Relaxed structures: Nb4AuAlC2

Films of Nb4AuAlC2 with (11-20) faces were cut to different thicknesses. Each has the bulk's composition, and bare surfaces. The in-plane lattice was held at the bulk's, and all atoms relaxed.

Nb4AuAlC2 (P-6m2), relaxed in PBEsol:
{"group": "P-6m2", "cell": {"a": 3.124, "c": 13.728}, "sites": [["Al", "1b", 0, 0, 0.5], ["Au", "1e", "2/3", "1/3", 0], ["C", "2h", "1/3", "2/3", 0.2491], ["Nb", "2g", 0, 0, 0.163], ["Nb", "2i", "2/3", "1/3", 0.3375]]}

The (11-20) surface of Nb4AuAlC2 (P-6m2), 4.7 Å film, relaxed in r2SCAN:
24
Lattice="13.8104 0 0 0 5.4495 0 0 0 16.1231" pbc="T T F"
Au 0 2.56 6.35
Nb 2.308 0.835 6.617
Nb 11.502 0.835 6.617
Nb 4.524 2.793 6.576
Nb 9.286 2.793 6.576
C 3.419 4.555 6.554
C 10.391 4.555 6.554
Al 6.905 1.159 6.666
Nb 4.697 0.015 8.062
Nb 9.114 0.015 8.062
C 3.446 1.815 8.062
C 10.364 1.815 8.062
Nb 2.177 3.642 8.062
Al 6.905 3.623 8.062
Nb 11.633 3.642 8.062
Au 0 5.208 8.062
Nb 2.308 0.835 9.506
Nb 11.502 0.835 9.506
Al 6.905 1.159 9.457
Nb 4.524 2.793 9.547
Nb 9.286 2.793 9.547
C 3.419 4.555 9.569
C 10.391 4.555 9.569
Au 0 2.56 9.773

The (11-20) surface of Nb4AuAlC2 (P-6m2), 4.7 Å film, relaxed in PBEsol:
24
Lattice="13.728 0 0 0 5.4117 0 0 0 16.1231" pbc="T T F"
Au 0 2.591 6.435
Nb 2.277 0.824 6.644
Nb 11.451 0.824 6.644
Nb 4.515 2.776 6.589
Nb 9.213 2.776 6.589
C 3.41 4.522 6.558
C 10.318 4.522 6.558
Al 6.864 1.11 6.664
Nb 4.665 0.009 8.062
Nb 9.063 0.009 8.062
C 3.436 1.802 8.062
C 10.292 1.802 8.062
Nb 2.172 3.608 8.062
Al 6.864 3.599 8.062
Nb 11.556 3.608 8.062
Au 0 5.199 8.062
Nb 2.277 0.824 9.479
Nb 11.451 0.824 9.479
Al 6.864 1.11 9.46
Nb 4.515 2.776 9.534
Nb 9.213 2.776 9.534
C 3.41 4.522 9.565
C 10.318 4.522 9.565
Au 0 2.591 9.688

The (11-20) surface of Nb4AuAlC2 (P-6m2), 6.2 Å film, relaxed in r2SCAN:
32
Lattice="13.8104 0 0 0 5.4495 0 0 0 17.6846" pbc="T T F"
Nb 2.441 0.85 6.544
Nb 11.369 0.85 6.544
Nb 4.606 2.825 6.535
Nb 9.205 2.825 6.535
C 3.472 4.551 6.568
C 10.338 4.551 6.568
Al 6.905 1.203 6.787
Au 0 2.333 7.292
Au 0 5.111 7.385
Al 6.905 3.7 7.909
Nb 4.742 0.043 8.069
Nb 9.068 0.043 8.069
C 3.529 1.873 8.06
C 10.281 1.873 8.06
Nb 2.298 3.666 8.133
Nb 11.512 3.666 8.133
Nb 2.298 0.941 9.552
Nb 11.512 0.941 9.552
Nb 4.742 2.767 9.615
Nb 9.068 2.767 9.615
C 3.529 4.598 9.625
C 10.281 4.598 9.625
Al 6.905 0.975 9.775
Au 0 2.387 10.299
Au 0 5.058 10.393
Al 6.905 3.928 10.897
C 3.472 1.826 11.117
C 10.338 1.826 11.117
Nb 2.441 3.575 11.141
Nb 11.369 3.575 11.141
Nb 4.606 0.1 11.15
Nb 9.205 0.1 11.15

The (11-20) surface of Nb4AuAlC2 (P-6m2), 6.2 Å film, relaxed in PBEsol:
32
Lattice="13.728 0 0 0 5.4117 0 0 0 17.6846" pbc="T T F"
Nb 4.585 2.807 6.55
Nb 9.143 2.807 6.55
Nb 2.413 0.851 6.567
Nb 11.315 0.851 6.567
C 3.453 4.525 6.577
C 10.275 4.525 6.577
Al 6.864 1.165 6.757
Au 0 2.325 7.314
Au 0 5.083 7.419
Al 6.864 3.668 7.912
Nb 4.711 0.041 8.075
Nb 9.017 0.041 8.075
C 3.514 1.857 8.063
C 10.214 1.857 8.063
Nb 2.289 3.641 8.14
Nb 11.439 3.641 8.14
Nb 2.289 0.935 9.545
Nb 11.439 0.935 9.545
Nb 4.711 2.746 9.61
Nb 9.017 2.746 9.61
C 3.514 4.562 9.621
C 10.214 4.562 9.621
Al 6.864 0.962 9.773
Au 0 2.377 10.266
Au 0 5.031 10.371
Al 6.864 3.871 10.928
Nb 4.585 0.102 11.135
Nb 9.143 0.102 11.135
C 3.453 1.819 11.108
C 10.275 1.819 11.108
Nb 2.413 3.557 11.118
Nb 11.315 3.557 11.118

The (11-20) surface of Nb4AuAlC2 (P-6m2), 7.8 Å film, relaxed in r2SCAN:
40
Lattice="13.8104 0 0 0 5.4495 0 0 0 19.2462" pbc="T T F"
Nb 2.408 0.861 6.5
Nb 11.402 0.861 6.5
C 3.446 4.535 6.529
C 10.364 4.535 6.529
Au 0 2.47 6.605
Nb 4.608 2.801 6.596
Nb 9.202 2.801 6.596
Al 6.905 1.132 6.789
Au 0 5.307 7.757
Nb 2.213 3.623 7.985
Nb 11.597 3.623 7.985
Nb 4.661 0.027 8.052
Nb 9.149 0.027 8.052
C 3.415 1.819 8.064
C 10.395 1.819 8.064
Al 6.905 3.659 8.081
Nb 2.24 0.915 9.623
Al 6.905 0.947 9.623
Nb 11.57 0.915 9.623
Nb 4.608 2.731 9.623
Nb 9.202 2.731 9.623
Au 0 2.793 9.623
C 3.372 4.538 9.623
C 10.438 4.538 9.623
Nb 4.661 0.027 11.194
Nb 9.149 0.027 11.194
C 3.415 1.819 11.183
C 10.395 1.819 11.183
Al 6.905 3.659 11.165
Nb 2.213 3.623 11.261
Nb 11.597 3.623 11.261
Au 0 5.307 11.49
Al 6.905 1.132 12.457
Au 0 2.47 12.641
Nb 2.408 0.861 12.746
Nb 11.402 0.861 12.746
Nb 4.608 2.801 12.65
Nb 9.202 2.801 12.65
C 3.446 4.535 12.717
C 10.364 4.535 12.717

The (11-20) surface of Nb4AuAlC2 (P-6m2), 7.8 Å film, relaxed in PBEsol:
40
Lattice="13.728 0 0 0 5.4117 0 0 0 19.2462" pbc="T T F"
Nb 2.376 0.852 6.544
Nb 11.352 0.852 6.544
C 3.428 4.506 6.541
C 10.3 4.506 6.541
Nb 4.594 2.785 6.606
Nb 9.134 2.785 6.606
Au 0 2.449 6.742
Al 6.864 1.098 6.76
Au 0 5.271 7.868
Nb 2.226 3.605 8.016
Nb 11.502 3.605 8.016
Nb 4.643 0.023 8.058
Nb 9.086 0.023 8.058
C 3.424 1.812 8.066
C 10.304 1.812 8.066
Al 6.864 3.627 8.057
Nb 2.245 0.917 9.623
Al 6.864 0.93 9.623
Nb 11.483 0.917 9.623
Nb 4.602 2.71 9.623
Nb 9.126 2.71 9.623
Au 0 2.785 9.623
C 3.39 4.513 9.623
C 10.338 4.513 9.623
Nb 4.643 0.023 11.188
Nb 9.086 0.023 11.188
C 3.424 1.812 11.18
C 10.304 1.812 11.18
Nb 2.226 3.605 11.23
Al 6.864 3.627 11.189
Nb 11.502 3.605 11.23
Au 0 5.271 11.378
Al 6.864 1.098 12.486
Au 0 2.449 12.505
Nb 4.594 2.785 12.64
Nb 9.134 2.785 12.64
Nb 2.376 0.852 12.703
Nb 11.352 0.852 12.703
C 3.428 4.506 12.706
C 10.3 4.506 12.706
